Relaxed structures: Li2MgAg4Cd

In Li2MgAg4Cd, a fraction x of the Cd atoms was replaced by Zn. Every composition used one cell of 16 atoms with 2 of these sites, and the atoms and the lattice relaxed.

Li2MgAg4Cd (C2/m), relaxed in PBE:
{"group": "C2/m", "cell": {"a": 8.04, "b": 4.645, "c": 8.047, "beta": 109.39}, "sites": [["Ag", "4i", 0.1228, 0.5, 0.8687], ["Ag", "4i", 0.1266, 0, 0.38], ["Cd", "2a", 0, 0, 0], ["Li", "4i", 0.2487, 0.5, 0.2461], ["Mg", "2d", 0, 0.5, 0.5]]}

Li2MgAg4Zn (C2/m), relaxed in PBE:
{"group": "C2/m", "cell": {"a": 7.875, "b": 4.547, "c": 7.882, "beta": 109.47}, "sites": [["Ag", "4i", 0.1212, 0, 0.3643], ["Ag", "4i", 0.1276, 0.5, 0.883], ["Li", "4i", 0.2499, 0, 0.7495], ["Mg", "2d", 0, 0.5, 0.5], ["Zn", "2a", 0, 0, 0]]}
